Relaxed structures from a DFT study of Ba on Si's site in Si (Fd-3m)

They can include metastable forms and reference structures, such as a clean host or a free molecule. Learned potentials proposed many of the starting structures, and made any amorphous part.

A periodic cell (BaSi127, charge -2), relaxed in r2SCAN:
128
Lattice="10.8887 -10.8887 0 10.8887 0 10.8887 0 -10.8887 10.8887" pbc="T T T"
Ba 11.565 -10.216 1.707
Si 7.503 -6.15 1.994
Si 4.742 -3.389 1.994
Si 9.464 -8.109 2.769
Si 2.782 -1.427 2.769
Si 6.134 -7.485 3.378
Si 3.403 -4.754 3.378
Si 11.535 -13.017 3.466
Si 8.761 -10.244 3.464
Si 4.759 -6.13 4.731
Si 7.483 -3.406 4.73
Si 10.195 -11.584 4.782
Si 7.445 -8.85 4.784
Si 12.938 -8.84 4.782
Si 10.203 -6.093 4.782
Si 2.039 -3.445 4.787
Si 4.797 -0.686 4.783
Si 11.57 -15.685 6.143
Si 8.832 -12.945 6.128
Si 14.29 -12.936 6.11
Si 6.093 -10.205 6.142
Si 11.566 -10.211 6.132
Si 3.405 -7.483 6.107
Si 8.84 -7.486 6.108
Si 6.12 -4.767 6.102
Si 10.202 -14.308 7.48
Si 7.469 -11.575 7.48
Si 12.936 -11.582 7.483
Si 4.743 -8.854 7.481
Si 10.195 -8.84 7.482
Si 15.663 -8.849 7.479
Si 2.035 -6.145 7.481
Si 7.483 -6.129 7.476
Si 12.929 -6.114 7.479
Si 4.76 -3.406 7.476
Si 10.207 -3.39 7.48
Si 7.498 -0.681 7.479
Si 11.603 -18.4 8.831
Si 8.842 -15.659 8.843
Si 14.292 -15.666 8.832
Si 6.117 -12.934 8.843
Si 11.565 -12.941 8.837
Si 17.02 -12.938 8.831
Si 3.376 -10.174 8.832
Si 8.836 -10.212 8.836
Si 14.296 -10.21 8.837
Si 6.111 -7.485 8.831
Si 11.567 -7.481 8.837
Si 8.839 -4.758 8.831
Si 10.231 -17.032 10.169
Si 7.471 -14.306 10.201
Si 12.93 -14.305 10.197
Si 10.201 -11.576 10.195
Si 15.659 -11.576 10.197
Si 4.746 -11.547 10.17
Si 2 -8.887 10.187
Si 18.386 -8.877 10.17
Si 7.473 -8.847 10.197
Si 12.93 -8.848 10.194
Si 4.767 -6.122 10.209
Si 10.201 -6.118 10.197
Si 15.66 -6.118 10.2
Si 7.478 -3.411 10.208
Si 12.9 -3.392 10.17
Si 10.242 -0.644 10.184
Si 8.847 -18.381 11.496
Si 14.268 -18.397 11.485
Si 3.398 -12.932 11.497
Si 19.753 -12.912 11.484
Si 6.122 -15.657 11.57
Si 11.56 -15.662 11.557
Si 17.011 -15.655 11.555
Si 8.838 -12.939 11.552
Si 14.292 -12.938 11.556
Si 6.115 -10.216 11.558
Si 11.566 -10.212 11.556
Si 17.016 -10.206 11.558
Si 8.839 -7.485 11.556
Si 14.293 -7.484 11.552
Si 11.571 -4.761 11.558
Si 12.948 -17.029 12.891
Si 10.198 -14.296 12.919
Si 15.652 -14.297 12.925
Si 7.481 -11.579 12.919
Si 12.929 -11.576 12.919
Si 18.385 -11.592 12.891
Si 4.748 -8.831 12.892
Si 10.202 -8.848 12.919
Si 15.65 -8.844 12.92
Si 7.48 -6.125 12.925
Si 12.934 -6.127 12.92
Si 10.186 -3.392 12.892
Si 17.006 -18.386 14.273
Si 8.839 -15.669 14.266
Si 14.28 -15.66 14.274
Si 19.741 -15.651 14.273
Si 6.108 -12.938 14.265
Si 11.563 -12.938 14.277
Si 17.015 -12.925 14.274
Si 8.839 -10.214 14.277
Si 14.291 -10.21 14.276
Si 11.568 -7.486 14.277
Si 14.37 -21.068 14.353
Si 11.6 -18.295 14.351
Si 15.651 -17.015 15.635
Si 12.923 -14.298 15.646
Si 18.37 -14.297 15.635
Si 10.202 -11.575 15.64
Si 15.652 -11.569 15.646
Si 7.48 -8.854 15.646
Si 12.928 -8.849 15.64
Si 10.209 -6.125 15.646
Si 17.038 -21.106 17.029
Si 14.3 -18.365 17.017
Si 19.738 -18.383 16.995
Si 17.01 -15.656 17.004
Si 11.558 -15.628 17.028
Si 8.836 -12.941 16.995
Si 14.283 -12.928 16.995
Si 11.565 -10.212 16.999
Si 18.376 -17.022 18.362
Si 15.644 -14.29 18.362
Si 12.925 -11.571 18.368
Si 10.206 -8.853 18.367
Si 19.752 -21.139 19.718
Si 17.014 -18.378 19.732
Si 14.288 -15.651 19.732
Si 11.527 -12.912 19.719

A periodic cell (BaSi127), relaxed in r2SCAN:
128
Lattice="10.8887 -10.8887 0 10.8887 0 10.8887 0 -10.8887 10.8887" pbc="T T T"
Ba 11.564 -10.199 1.696
Si 7.493 -6.132 2.045
Si 4.764 -3.402 2.046
Si 2.67 -1.308 2.548
Si 9.569 -8.207 2.561
Si 6.121 -7.488 3.407
Si 3.402 -4.768 3.407
Si 11.579 -13.032 3.475
Si 8.746 -10.199 3.477
Si 10.225 -11.555 4.767
Si 12.917 -8.862 4.768
Si 7.428 -8.835 4.837
Si 4.765 -6.125 4.766
Si 10.197 -6.066 4.837
Si 2.056 -3.461 4.835
Si 7.487 -3.403 4.765
Si 4.823 -0.694 4.836
Si 8.846 -12.933 6.108
Si 11.57 -10.208 6.149
Si 3.405 -7.486 6.127
Si 6.126 -4.764 6.129
Si 11.564 -15.686 6.163
Si 14.301 -12.939 6.151
Si 6.091 -10.214 6.164
Si 8.838 -7.476 6.152
Si 10.207 -14.286 7.482
Si 7.494 -11.571 7.481
Si 12.937 -11.575 7.502
Si 4.751 -8.848 7.501
Si 10.204 -8.841 7.501
Si 15.647 -8.847 7.482
Si 2.042 -6.138 7.499
Si 7.478 -6.117 7.511
Si 12.932 -6.133 7.482
Si 4.772 -3.411 7.509
Si 10.21 -3.39 7.502
Si 7.5 -0.681 7.5
Si 11.599 -18.395 8.839
Si 8.839 -15.643 8.834
Si 6.136 -12.939 8.834
Si 3.383 -10.181 8.841
Si 14.295 -15.666 8.857
Si 11.566 -12.933 8.852
Si 17.028 -12.933 8.857
Si 8.845 -10.212 8.852
Si 14.296 -10.205 8.854
Si 6.111 -7.483 8.858
Si 11.573 -7.482 8.853
Si 8.844 -4.749 8.858
Si 10.24 -16.995 10.163
Si 7.483 -14.297 10.214
Si 12.934 -14.295 10.209
Si 10.21 -11.569 10.214
Si 15.657 -11.574 10.21
Si 4.784 -11.54 10.164
Si 2.014 -8.875 10.184
Si 18.357 -8.879 10.164
Si 7.483 -8.845 10.209
Si 12.932 -8.847 10.214
Si 4.765 -6.124 10.236
Si 10.205 -6.122 10.21
Si 15.658 -6.121 10.213
Si 7.485 -3.403 10.236
Si 12.901 -3.422 10.165
Si 10.238 -0.65 10.187
Si 8.795 -18.322 11.444
Si 3.462 -12.988 11.447
Si 14.263 -18.402 11.514
Si 19.764 -12.901 11.514
Si 6.127 -15.654 11.583
Si 17.014 -15.652 11.572
Si 11.563 -15.647 11.568
Si 8.846 -12.933 11.568
Si 14.293 -12.931 11.569
Si 6.13 -10.215 11.568
Si 11.571 -10.208 11.575
Si 17.009 -10.202 11.568
Si 8.847 -7.486 11.569
Si 14.296 -7.483 11.569
Si 11.576 -4.769 11.568
Si 12.937 -17.019 12.903
Si 10.207 -14.288 12.933
Si 15.654 -14.292 12.931
Si 7.491 -11.572 12.933
Si 12.934 -11.572 12.933
Si 18.382 -11.575 12.903
Si 4.758 -8.841 12.902
Si 10.207 -8.846 12.932
Si 15.65 -8.845 12.933
Si 7.486 -6.125 12.93
Si 12.933 -6.128 12.933
Si 10.203 -3.396 12.902
Si 17.013 -18.385 14.285
Si 14.282 -15.654 14.286
Si 19.747 -15.651 14.284
Si 8.85 -15.648 14.296
Si 6.13 -12.928 14.295
Si 11.569 -12.929 14.294
Si 17.016 -12.92 14.285
Si 8.849 -10.21 14.293
Si 14.291 -10.207 14.293
Si 11.572 -7.488 14.293
Si 14.395 -21.106 14.364
Si 11.562 -18.271 14.365
Si 15.654 -17.013 15.636
Si 18.375 -14.293 15.636
Si 12.928 -14.292 15.656
Si 10.208 -11.571 15.656
Si 15.653 -11.567 15.656
Si 7.487 -8.85 15.655
Si 12.932 -8.847 15.656
Si 10.212 -6.126 15.655
Si 14.295 -18.373 16.997
Si 19.742 -18.38 17.009
Si 17.014 -15.653 17.003
Si 8.847 -12.932 17.016
Si 14.287 -12.926 17.01
Si 11.57 -10.209 17.013
Si 17.048 -21.091 17.052
Si 11.576 -15.618 17.053
Si 18.376 -17.015 18.362
Si 15.653 -14.292 18.363
Si 12.93 -11.569 18.377
Si 10.21 -8.849 18.376
Si 19.758 -21.126 19.729
Si 17.005 -18.367 19.723
Si 14.3 -15.662 19.723
Si 11.542 -12.909 19.731

A periodic cell (BaSi127, charge +2), relaxed in r2SCAN:
128
Lattice="10.8887 -10.8887 0 10.8887 0 10.8887 0 -10.8887 10.8887" pbc="T T T"
Ba 11.103 -10.706 1.065
Si 7.458 -6.108 2.061
Si 4.779 -3.428 2.061
Si 9.751 -8.34 2.503
Si 2.553 -1.135 2.51
Si 6.104 -7.49 3.403
Si 3.397 -4.781 3.405
Si 11.567 -13.011 3.482
Si 8.771 -10.216 3.476
Si 10.218 -11.56 4.787
Si 12.922 -8.853 4.809
Si 7.426 -8.828 4.82
Si 4.754 -6.132 4.775
Si 10.192 -6.107 4.797
Si 2.055 -3.468 4.826
Si 7.481 -3.406 4.767
Si 4.777 -0.698 4.793
Si 8.84 -12.937 6.126
Si 14.283 -12.935 6.141
Si 3.392 -7.493 6.134
Si 8.843 -7.49 6.143
Si 6.12 -4.767 6.127
Si 11.548 -15.686 6.156
Si 6.094 -10.226 6.152
Si 11.566 -10.21 6.158
Si 10.207 -14.29 7.491
Si 7.487 -11.568 7.49
Si 12.927 -11.579 7.505
Si 4.752 -8.851 7.493
Si 15.644 -8.85 7.495
Si 10.197 -8.849 7.505
Si 2.033 -6.136 7.496
Si 7.469 -6.135 7.493
Si 12.927 -6.131 7.497
Si 4.751 -3.417 7.491
Si 10.189 -3.429 7.475
Si 7.456 -0.699 7.472
Si 8.84 -15.647 8.846
Si 6.128 -12.934 8.845
Si 16.989 -12.937 8.849
Si 11.594 -18.391 8.863
Si 14.279 -15.664 8.853
Si 11.562 -12.936 8.858
Si 3.385 -10.18 8.863
Si 8.84 -10.213 8.859
Si 14.283 -10.207 8.853
Si 6.11 -7.495 8.854
Si 11.568 -7.491 8.853
Si 8.838 -4.785 8.85
Si 9.686 -1.195 9.639
Si 10.23 -16.997 10.187
Si 7.484 -14.29 10.211
Si 12.926 -14.298 10.211
Si 10.204 -11.572 10.215
Si 15.63 -11.581 10.21
Si 4.777 -11.544 10.186
Si 2.026 -8.857 10.22
Si 12.921 -8.854 10.216
Si 18.331 -8.853 10.217
Si 7.477 -8.85 10.211
Si 4.744 -6.14 10.211
Si 10.196 -6.144 10.211
Si 15.646 -6.131 10.214
Si 7.41 -3.476 10.19
Si 12.923 -3.442 10.219
Si 14.27 -18.392 11.543
Si 8.804 -18.32 11.507
Si 3.457 -12.97 11.51
Si 6.12 -15.654 11.557
Si 16.971 -15.691 11.587
Si 11.563 -15.648 11.576
Si 19.642 -13.022 11.566
Si 8.843 -12.933 11.572
Si 14.277 -12.937 11.576
Si 6.129 -10.213 11.575
Si 11.562 -10.213 11.574
Si 16.978 -10.211 11.569
Si 8.838 -7.498 11.575
Si 14.285 -7.492 11.567
Si 11.565 -4.797 11.57
Si 12.952 -16.998 12.91
Si 10.206 -14.288 12.934
Si 15.643 -14.293 12.932
Si 7.489 -11.571 12.934
Si 12.922 -11.574 12.934
Si 18.347 -11.562 12.917
Si 10.203 -8.854 12.934
Si 15.632 -8.851 12.939
Si 4.778 -8.822 12.908
Si 7.483 -6.131 12.93
Si 12.927 -6.144 12.939
Si 10.215 -3.426 12.918
Si 14.349 -21.028 14.34
Si 17.017 -18.373 14.299
Si 11.632 -18.318 14.339
Si 19.726 -15.655 14.296
Si 8.848 -15.648 14.293
Si 14.29 -15.648 14.301
Si 6.128 -12.927 14.292
Si 11.565 -12.934 14.296
Si 17.008 -12.939 14.296
Si 8.842 -10.21 14.296
Si 14.278 -10.215 14.296
Si 11.562 -7.498 14.296
Si 10.205 -11.571 15.65
Si 10.206 -6.13 15.65
Si 15.654 -17.011 15.651
Si 12.925 -14.291 15.656
Si 18.372 -14.293 15.654
Si 15.647 -11.57 15.65
Si 7.482 -8.852 15.655
Si 12.927 -8.85 15.657
Si 17.004 -21.086 17.018
Si 14.3 -18.365 17.023
Si 19.727 -18.373 17.008
Si 11.583 -15.656 17.021
Si 17.011 -15.654 17.016
Si 8.845 -12.93 17.009
Si 14.293 -12.936 17.009
Si 11.563 -10.214 17.008
Si 18.378 -17.011 18.373
Si 15.654 -14.288 18.374
Si 12.953 -11.545 18.359
Si 10.23 -8.824 18.358
Si 19.689 -21.029 19.679
Si 17.005 -18.364 19.726
Si 14.301 -15.658 19.729
Si 11.633 -12.972 19.682

A periodic cell (BaSi127, charge -1, atomic moments summing to 0.4 μB), relaxed in r2SCAN:
128
Lattice="10.8887 -10.8887 0 10.8887 0 10.8887 0 -10.8887 10.8887" pbc="T T T"
Ba 11.573 -10.21 1.707
Si 7.501 -6.14 2.02
Si 4.749 -3.389 2.022
Si 9.513 -8.15 2.668
Si 2.742 -1.38 2.673
Si 6.127 -7.485 3.391
Si 3.403 -4.762 3.391
Si 11.562 -13.029 3.478
Si 8.75 -10.217 3.477
Si 4.763 -6.125 4.745
Si 7.485 -3.403 4.746
Si 10.212 -11.567 4.771
Si 7.43 -8.84 4.815
Si 12.929 -8.85 4.77
Si 10.199 -6.069 4.815
Si 2.05 -3.46 4.816
Si 4.821 -0.69 4.816
Si 8.843 -12.934 6.121
Si 14.3 -12.939 6.131
Si 11.57 -10.208 6.142
Si 3.405 -7.483 6.111
Si 8.837 -7.477 6.131
Si 6.124 -4.764 6.113
Si 11.566 -15.687 6.155
Si 6.09 -10.21 6.154
Si 10.206 -14.297 7.482
Si 7.48 -11.571 7.481
Si 12.94 -11.579 7.492
Si 4.745 -8.847 7.487
Si 10.199 -8.838 7.491
Si 15.66 -8.846 7.482
Si 2.042 -6.143 7.486
Si 7.479 -6.118 7.494
Si 12.932 -6.119 7.481
Si 4.77 -3.408 7.494
Si 10.207 -3.386 7.486
Si 7.503 -0.681 7.486
Si 11.605 -18.4 8.829
Si 8.841 -15.651 8.839
Si 14.293 -15.665 8.842
Si 6.125 -12.935 8.839
Si 11.565 -12.935 8.845
Si 17.026 -12.931 8.844
Si 3.376 -10.172 8.83
Si 8.842 -10.213 8.845
Si 14.295 -10.203 8.845
Si 6.112 -7.484 8.843
Si 11.574 -7.482 8.845
Si 8.846 -4.752 8.844
Si 10.238 -17.017 10.16
Si 7.474 -14.303 10.205
Si 12.932 -14.3 10.202
Si 10.204 -11.573 10.208
Si 15.66 -11.569 10.202
Si 4.759 -11.54 10.16
Si 2.002 -8.885 10.19
Si 18.378 -8.877 10.16
Si 7.478 -8.846 10.202
Si 12.934 -8.844 10.209
Si 4.772 -6.117 10.218
Si 10.208 -6.118 10.203
Si 15.665 -6.113 10.206
Si 7.479 -3.41 10.218
Si 12.901 -3.399 10.16
Si 10.247 -0.64 10.188
Si 8.822 -18.35 11.468
Si 14.27 -18.395 11.494
Si 3.427 -12.955 11.47
Si 19.758 -12.908 11.494
Si 6.125 -15.652 11.584
Si 11.56 -15.657 11.56
Si 17.014 -15.652 11.57
Si 8.838 -12.939 11.559
Si 14.29 -12.928 11.559
Si 6.119 -10.218 11.56
Si 11.568 -10.209 11.565
Si 17.018 -10.199 11.561
Si 8.849 -7.488 11.559
Si 14.3 -7.477 11.56
Si 11.578 -4.758 11.561
Si 12.941 -17.026 12.894
Si 10.205 -14.29 12.923
Si 15.65 -14.289 12.924
Si 7.487 -11.572 12.923
Si 12.931 -11.57 12.926
Si 18.389 -11.579 12.894
Si 4.75 -8.837 12.895
Si 10.207 -8.846 12.927
Si 15.651 -8.844 12.924
Si 7.489 -6.127 12.924
Si 12.933 -6.127 12.924
Si 10.198 -3.388 12.895
Si 17.007 -18.381 14.274
Si 8.846 -15.654 14.279
Si 14.285 -15.66 14.275
Si 19.743 -15.645 14.275
Si 6.123 -12.931 14.279
Si 11.568 -12.933 14.284
Si 17.021 -12.924 14.274
Si 8.844 -10.21 14.284
Si 14.294 -10.207 14.285
Si 11.57 -7.483 14.284
Si 14.391 -21.089 14.367
Si 11.579 -18.276 14.365
Si 15.651 -17.016 15.636
Si 12.93 -14.296 15.644
Si 18.377 -14.289 15.636
Si 10.209 -11.569 15.644
Si 15.658 -11.569 15.644
Si 7.482 -8.847 15.644
Si 12.929 -8.848 15.644
Si 10.21 -6.119 15.644
Si 17.048 -21.094 17.042
Si 14.296 -18.37 17.01
Si 19.737 -18.375 16.994
Si 17.014 -15.653 16.999
Si 11.571 -15.618 17.042
Si 8.844 -12.933 17
Si 14.291 -12.929 16.995
Si 11.569 -10.208 17.006
Si 18.377 -17.015 18.358
Si 15.652 -14.289 18.359
Si 12.934 -11.573 18.364
Si 10.205 -8.843 18.363
Si 19.761 -21.132 19.717
Si 17.013 -18.368 19.727
Si 14.297 -15.652 19.727
Si 11.533 -12.905 19.717

A periodic cell (BaSi127, charge +1, atomic moments summing to 0.4 μB), relaxed in r2SCAN:
128
Lattice="10.8887 -10.8887 0 10.8887 0 10.8887 0 -10.8887 10.8887" pbc="T T T"
Ba 11.563 -10.208 1.742
Si 7.483 -6.121 2.06
Si 4.774 -3.411 2.061
Si 9.575 -8.212 2.561
Si 2.67 -1.307 2.551
Si 6.118 -7.486 3.417
Si 3.404 -4.772 3.418
Si 11.591 -13.042 3.496
Si 8.736 -10.188 3.498
Si 10.228 -11.553 4.776
Si 12.915 -8.865 4.777
Si 4.766 -6.124 4.778
Si 7.488 -3.402 4.778
Si 7.42 -8.823 4.858
Si 10.186 -6.058 4.856
Si 2.067 -3.469 4.857
Si 4.831 -0.705 4.854
Si 8.846 -12.934 6.112
Si 3.402 -7.488 6.131
Si 6.127 -4.763 6.141
Si 11.558 -15.69 6.171
Si 14.306 -12.943 6.17
Si 6.087 -10.22 6.172
Si 11.571 -10.208 6.161
Si 8.835 -7.471 6.172
Si 10.209 -14.284 7.488
Si 7.496 -11.571 7.487
Si 12.938 -11.575 7.513
Si 4.751 -8.843 7.505
Si 10.204 -8.841 7.513
Si 15.646 -8.847 7.487
Si 2.047 -6.139 7.503
Si 7.475 -6.112 7.528
Si 12.933 -6.135 7.487
Si 4.778 -3.415 7.527
Si 10.207 -3.389 7.505
Si 7.501 -0.684 7.502
Si 11.565 -18.383 8.826
Si 8.835 -15.641 8.834
Si 6.139 -12.944 8.834
Si 3.394 -10.215 8.828
Si 14.291 -15.669 8.868
Si 11.566 -12.933 8.86
Si 17.032 -12.928 8.868
Si 8.846 -10.213 8.86
Si 14.296 -10.203 8.861
Si 6.109 -7.487 8.87
Si 11.576 -7.483 8.861
Si 8.85 -4.746 8.87
Si 2.007 -8.882 10.121
Si 10.241 -0.647 10.117
Si 10.229 -16.987 10.174
Si 7.483 -14.297 10.218
Si 12.934 -14.294 10.216
Si 4.793 -11.551 10.174
Si 10.209 -11.57 10.222
Si 15.657 -11.571 10.216
Si 18.349 -8.866 10.174
Si 7.485 -8.846 10.216
Si 12.933 -8.846 10.222
Si 4.75 -6.14 10.24
Si 10.208 -6.122 10.216
Si 15.659 -6.12 10.218
Si 7.502 -3.388 10.24
Si 12.914 -3.431 10.175
Si 14.236 -18.431 11.541
Si 8.784 -18.31 11.457
Si 3.474 -13.001 11.458
Si 19.793 -12.873 11.541
Si 6.127 -15.653 11.585
Si 17.014 -15.652 11.58
Si 11.561 -15.644 11.572
Si 8.844 -12.935 11.573
Si 14.292 -12.929 11.573
Si 6.134 -10.218 11.572
Si 11.571 -10.208 11.579
Si 17.007 -10.198 11.573
Si 8.85 -7.487 11.573
Si 14.299 -7.481 11.573
Si 11.581 -4.772 11.573
Si 12.922 -17.021 12.912
Si 10.205 -14.288 12.939
Si 15.653 -14.29 12.932
Si 7.492 -11.574 12.939
Si 12.934 -11.571 12.936
Si 18.384 -11.559 12.913
Si 4.758 -8.857 12.912
Si 10.209 -8.846 12.936
Si 15.651 -8.842 12.94
Si 7.489 -6.126 12.931
Si 12.938 -6.128 12.94
Si 10.22 -3.395 12.913
Si 17.009 -18.382 14.282
Si 14.285 -15.659 14.283
Si 8.849 -15.643 14.305
Si 19.745 -15.646 14.283
Si 6.136 -12.93 14.306
Si 11.57 -12.93 14.294
Si 17.022 -12.922 14.283
Si 8.849 -10.209 14.293
Si 14.293 -10.207 14.294
Si 11.573 -7.486 14.294
Si 14.403 -21.116 14.383
Si 11.552 -18.263 14.385
Si 15.654 -17.015 15.636
Si 12.929 -14.297 15.649
Si 18.376 -14.291 15.637
Si 15.659 -11.566 15.649
Si 7.482 -8.85 15.648
Si 10.213 -6.12 15.648
Si 10.209 -11.571 15.654
Si 12.934 -8.846 15.654
Si 14.297 -18.372 17
Si 19.73 -18.368 16.991
Si 17.015 -15.653 17
Si 8.853 -12.927 17.02
Si 14.3 -12.938 16.992
Si 11.571 -10.208 17.006
Si 17.052 -21.085 17.058
Si 11.583 -15.615 17.06
Si 12.943 -11.579 18.348
Si 10.2 -8.837 18.348
Si 18.375 -17.012 18.361
Si 15.656 -14.294 18.361
Si 19.745 -21.09 19.713
Si 17.004 -18.361 19.722
Si 14.306 -15.665 19.722
Si 11.579 -12.921 19.716

A periodic cell (BaSi53, charge -2), relaxed in r2SCAN:
54
Lattice="8.1665 -8.1665 0 8.1665 0 8.1665 0 -8.1665 8.1665" pbc="T T T"
Ba 7.749 -7.381 0.62
Si 1.986 -0.588 1.867
Si 4.764 -3.336 2.021
Si 6.755 -5.352 2.765
Si 8.958 -10.178 3.325
Si 6.124 -7.529 3.443
Si 3.443 -4.735 3.401
Si 7.569 -8.873 4.703
Si 10.266 -6.166 4.687
Si 4.826 -6.092 4.744
Si 2.028 -3.415 4.734
Si 4.729 -0.671 4.661
Si 7.585 -3.391 4.768
Si 8.958 -12.993 6.143
Si 6.19 -10.218 6.09
Si 11.592 -10.219 6.081
Si 8.891 -7.485 6.089
Si 3.48 -7.434 6.111
Si 6.198 -4.745 6.124
Si 6.778 -1.41 6.697
Si 7.548 -11.604 7.442
Si 4.812 -8.851 7.439
Si 10.231 -8.87 7.444
Si 12.901 -6.11 7.427
Si 4.784 -3.417 7.448
Si 2.087 -6.237 7.502
Si 7.53 -6.133 7.461
Si 10.284 -3.367 7.478
Si 11.59 -12.972 8.76
Si 6.04 -12.847 8.781
Si 14.27 -10.291 8.847
Si 8.872 -10.225 8.836
Si 6.165 -7.497 8.828
Si 11.577 -7.489 8.827
Si 8.899 -4.754 8.812
Si 3.417 -10.134 8.857
Si 10.249 -11.614 10.149
Si 7.506 -8.866 10.201
Si 12.957 -8.859 10.182
Si 4.783 -6.131 10.162
Si 10.243 -6.106 10.206
Si 7.545 -3.396 10.19
Si 11.544 -15.695 11.453
Si 8.924 -12.963 11.548
Si 14.341 -12.951 11.529
Si 11.585 -10.226 11.54
Si 6.163 -10.232 11.6
Si 8.884 -7.5 11.559
Si 12.983 -11.573 12.883
Si 10.283 -8.826 12.921
Si 7.528 -6.127 12.92
Si 14.188 -15.633 14.168
Si 11.575 -12.91 14.233
Si 8.939 -10.178 14.303

A periodic cell (BaSi53), relaxed in r2SCAN:
54
Lattice="8.1665 -8.1665 0 8.1665 0 8.1665 0 -8.1665 8.1665" pbc="T T T"
Si 4.769 -3.521 2.089
Si 2.376 -1.117 2.32
Si 6.9 -5.573 2.509
Si 8.824 -10.282 3.45
Si 6.109 -7.538 3.414
Si 3.369 -4.853 3.456
Si 7.503 -8.86 4.728
Si 10.171 -6.163 4.717
Si 4.732 -6.2 4.819
Si 2.034 -3.508 4.847
Si 7.463 -3.362 4.846
Si 4.759 -0.72 4.774
Si 8.734 -12.98 6.141
Si 6.105 -10.21 6.083
Si 11.552 -10.239 6.138
Si 8.831 -7.506 6.116
Si 6.095 -4.792 6.144
Si 3.383 -7.567 6.152
Si 2.721 -5.42 6.766
Si 12.889 -6.189 7.414
Si 7.459 -11.545 7.463
Si 4.766 -8.889 7.496
Si 10.202 -8.854 7.466
Si 7.48 -6.139 7.473
Si 10.18 -3.443 7.458
Si 4.842 -3.331 7.487
Si 7.582 -0.568 7.511
Si 6.073 -12.95 8.72
Si 11.667 -12.813 8.847
Si 3.448 -10.322 8.804
Si 8.824 -10.2 8.836
Si 14.379 -10.133 8.806
Si 6.125 -7.513 8.839
Si 11.558 -7.504 8.843
Si 8.837 -4.787 8.85
Ba 9.275 -15.016 9.251
Si 10.202 -11.539 10.196
Si 7.463 -8.87 10.218
Si 12.948 -8.858 10.17
Si 10.19 -6.156 10.197
Si 4.76 -6.139 10.178
Si 7.482 -3.401 10.179
Si 14.283 -12.938 11.544
Si 11.612 -15.678 11.595
Si 8.832 -12.827 11.645
Si 6.106 -10.248 11.574
Si 11.572 -10.191 11.566
Si 8.831 -7.506 11.572
Si 12.914 -11.587 12.898
Si 10.182 -8.876 12.93
Si 7.43 -6.164 12.906
Si 11.54 -12.958 14.246
Si 14.3 -15.728 14.29
Si 8.815 -10.176 14.344

A periodic cell (BaSi53), relaxed in r2SCAN:
54
Lattice="8.1665 -8.1665 0 8.1665 0 8.1665 0 -8.1665 8.1665" pbc="T T T"
Ba 7.909 -7.85 0.851
Si 2.274 -0.806 2.007
Si 4.894 -3.444 2.088
Si 7.066 -5.575 2.55
Si 8.912 -10.191 3.329
Si 3.42 -4.755 3.395
Si 6.034 -7.48 3.487
Si 7.546 -8.827 4.7
Si 10.226 -6.123 4.748
Si 2.035 -3.39 4.729
Si 4.723 -0.646 4.728
Si 4.702 -6.119 4.824
Si 7.449 -3.244 4.951
Si 8.922 -12.955 6.109
Si 6.189 -10.198 6.076
Si 11.577 -10.218 6.099
Si 8.874 -7.484 6.11
Si 3.382 -7.477 6.194
Si 6.117 -4.779 6.155
Si 6.844 -1.462 6.714
Si 7.565 -11.554 7.427
Si 4.828 -8.853 7.451
Si 10.226 -8.862 7.459
Si 1.922 -6.247 7.518
Si 12.984 -6.17 7.479
Si 7.511 -6.138 7.469
Si 4.637 -3.524 7.479
Si 10.344 -3.448 7.523
Si 11.46 -13.035 8.829
Si 6.177 -12.92 8.764
Si 14.157 -10.374 8.809
Si 3.583 -10.273 8.849
Si 8.866 -10.202 8.848
Si 6.149 -7.485 8.842
Si 11.572 -7.49 8.83
Si 8.885 -4.772 8.821
Si 10.21 -11.572 10.199
Si 12.921 -8.856 10.182
Si 7.512 -8.837 10.197
Si 4.767 -6.121 10.175
Si 10.232 -6.123 10.199
Si 7.51 -3.405 10.162
Si 11.555 -15.632 11.528
Si 14.319 -12.936 11.531
Si 6.161 -10.156 11.603
Si 11.59 -10.22 11.571
Si 8.876 -7.489 11.566
Si 8.882 -12.824 11.685
Si 12.983 -11.574 12.903
Si 10.264 -8.827 12.921
Si 7.523 -6.107 12.902
Si 14.294 -15.663 14.198
Si 11.645 -12.961 14.266
Si 9.046 -10.183 14.385

A periodic cell (BaSi53), relaxed in r2SCAN:
54
Lattice="8.1665 -8.1665 0 8.1665 0 8.1665 0 -8.1665 8.1665" pbc="T T T"
Ba 7.775 -7.361 0.544
Si 1.938 -0.607 1.913
Si 4.682 -3.316 2.044
Si 7.009 -5.557 2.695
Si 8.939 -10.207 3.372
Si 3.411 -4.758 3.421
Si 6.125 -7.566 3.481
Si 4.656 -0.685 4.667
Si 7.561 -8.903 4.767
Si 10.252 -6.157 4.768
Si 4.796 -6.121 4.755
Si 2.01 -3.452 4.782
Si 7.486 -3.353 4.799
Si 6.189 -10.252 6.15
Si 11.561 -10.239 6.106
Si 3.483 -7.485 6.134
Si 8.869 -7.494 6.132
Si 6.148 -4.766 6.139
Si 8.949 -13.028 6.192
Si 6.962 -1.368 6.836
Si 7.555 -11.63 7.506
Si 4.817 -8.875 7.479
Si 10.228 -8.873 7.474
Si 2.143 -6.247 7.516
Si 12.963 -6.158 7.504
Si 7.512 -6.135 7.487
Si 4.74 -3.427 7.483
Si 10.284 -3.415 7.511
Si 11.586 -12.989 8.829
Si 8.881 -4.772 8.841
Si 6.043 -12.834 8.895
Si 14.276 -10.318 8.869
Si 8.871 -10.22 8.862
Si 3.375 -10.123 8.872
Si 6.152 -7.497 8.853
Si 11.577 -7.505 8.851
Si 10.271 -11.57 10.176
Si 7.507 -8.859 10.212
Si 12.968 -8.856 10.187
Si 4.783 -6.144 10.212
Si 10.236 -6.127 10.212
Si 7.541 -3.427 10.231
Si 11.493 -15.682 11.469
Si 14.338 -12.977 11.581
Si 8.968 -12.889 11.612
Si 6.111 -10.188 11.574
Si 11.634 -10.234 11.575
Si 8.88 -7.503 11.569
Si 12.998 -11.599 12.935
Si 10.302 -8.822 12.893
Si 7.535 -6.163 12.961
Si 14.197 -15.722 14.163
Si 11.62 -12.947 14.298
Si 9.011 -10.204 14.279
